Relaxed structures: BaCaSbBr

In BaCaSbBr, every Sb atom was replaced by P, As or Bi. Each began in the structure of BaCaSbBr, and the atoms and the lattice relaxed within its symmetry.

BaCaSbBr (R-3m), relaxed in PBEsol (VASP):
{"group": "R-3m", "cell": {"a": 5.196, "c": 38.102}, "sites": [["Ba", "6c", 0, 0, 0.1075], ["Br", "6c", 0, 0, 0.1959], ["Ca", "6c", 0, 0, 0.3032], ["Sb", "6c", 0, 0, 0.387]]}

BaCaSbBr (R-3m), relaxed in LAK (VASP):
{"group": "R-3m", "cell": {"a": 5.298, "c": 39.486}, "sites": [["Ba", "6c", 0, 0, 0.1073], ["Br", "6c", 0, 0, 0.1952], ["Ca", "6c", 0, 0, 0.3038], ["Sb", "6c", 0, 0, 0.3861]]}

BaCaPBr (R-3m), relaxed in PBEsol (VASP):
{"group": "R-3m", "cell": {"a": 4.846, "c": 38.348}, "sites": [["Ba", "6c", 0, 0, 0.0989], ["Br", "6c", 0, 0, 0.1975], ["Ca", "6c", 0, 0, 0.3054], ["P", "6c", 0, 0, 0.3813]]}

BaCaPBr (R-3m), relaxed in LAK (VASP):
{"group": "R-3m", "cell": {"a": 4.897, "c": 39.94}, "sites": [["Ba", "6c", 0, 0, 0.0976], ["Br", "6c", 0, 0, 0.1977], ["Ca", "6c", 0, 0, 0.3063], ["P", "6c", 0, 0, 0.38]]}

BaCaAsBr (R-3m), relaxed in PBEsol (VASP):
{"group": "R-3m", "cell": {"a": 4.96, "c": 37.807}, "sites": [["As", "6c", 0, 0, 0.3835], ["Ba", "6c", 0, 0, 0.1023], ["Br", "6c", 0, 0, 0.1963], ["Ca", "6c", 0, 0, 0.3044]]}

BaCaAsBr (R-3m), relaxed in LAK (VASP):
{"group": "R-3m", "cell": {"a": 5.025, "c": 39.321}, "sites": [["As", "6c", 0, 0, 0.3823], ["Ba", "6c", 0, 0, 0.1014], ["Br", "6c", 0, 0, 0.1962], ["Ca", "6c", 0, 0, 0.3053]]}

BaCaBiBr (R-3m), relaxed in PBEsol (VASP):
{"group": "R-3m", "cell": {"a": 5.251, "c": 38.385}, "sites": [["Ba", "6c", 0, 0, 0.1087], ["Bi", "6c", 0, 0, 0.388], ["Br", "6c", 0, 0, 0.1958], ["Ca", "6c", 0, 0, 0.3032]]}

BaCaBiBr (R-3m), relaxed in LAK (VASP):
{"group": "R-3m", "cell": {"a": 5.364, "c": 39.807}, "sites": [["Ba", "6c", 0, 0, 0.1087], ["Bi", "6c", 0, 0, 0.3874], ["Br", "6c", 0, 0, 0.195], ["Ca", "6c", 0, 0, 0.3039]]}

BaCaBiBr (R-3m), held on the lattice of BaCaSbBr, relaxed in r2SCAN (VASP):
{"group": "R-3m", "cell": {"a": 5.251, "c": 39.007}, "sites": [["Ba", "6c", 0, 0, 0.1082], ["Bi", "6c", 0, 0, 0.3874], ["Br", "6c", 0, 0, 0.1952], ["Ca", "6c", 0, 0, 0.3036]]}

BaCaBiBr (R-3m), held on the lattice of BaCaSbBr, relaxed in PBEsol (VASP):
{"group": "R-3m", "cell": {"a": 5.196, "c": 38.103}, "sites": [["Ba", "6c", 0, 0, 0.1087], ["Bi", "6c", 0, 0, 0.3882], ["Br", "6c", 0, 0, 0.1956], ["Ca", "6c", 0, 0, 0.3033]]}

BaCaBiBr (R-3m), held on the lattice of BaCaSbBr, relaxed in LAK (VASP):
{"group": "R-3m", "cell": {"a": 5.298, "c": 39.478}, "sites": [["Ba", "6c", 0, 0, 0.1086], ["Bi", "6c", 0, 0, 0.3876], ["Br", "6c", 0, 0, 0.1948], ["Ca", "6c", 0, 0, 0.3038]]}
